Relaxed structures: Ba2SnTiO6

In Ba2SnTiO6, one Ti atom in 4 was replaced by In or Bi. All runs used one cell of 40 atoms, in which the atoms and the lattice relaxed.

In substituting for Ti in Ba2SnTiO6 (Fm-3m), 1 in 4, relaxed in PBEsol (VASP):
{"group": "Pm-3m", "cell": {"a": 8.188}, "sites": [["Ba", "8g", 0.2495, 0.2495, 0.2495], ["In", "1b", 0.5, 0.5, 0.5], ["O", "6e", 0, 0, 0.2555], ["O", "6f", 0.2427, 0.5, 0.5], ["O", "12h", 0, 0.2409, 0.5], ["Sn", "1a", 0, 0, 0], ["Sn", "3c", 0, 0.5, 0.5], ["Ti", "3d", 0, 0, 0.5]]}

Bi substituting for Ti in Ba2SnTiO6 (Fm-3m), 1 in 4, spin-polarized, relaxed in PBEsol (VASP):
{"group": "Pm-3m", "cell": {"a": 8.224}, "sites": [["Ba", "8g", 0.2459, 0.2459, 0.2459], ["Bi", "1b", 0.5, 0.5, 0.5], ["O", "6e", 0, 0, 0.2549], ["O", "6f", 0.241, 0.5, 0.5], ["O", "12h", 0, 0.2412, 0.5], ["Sn", "1a", 0, 0, 0], ["Sn", "3c", 0, 0.5, 0.5], ["Ti", "3d", 0, 0, 0.5]]}
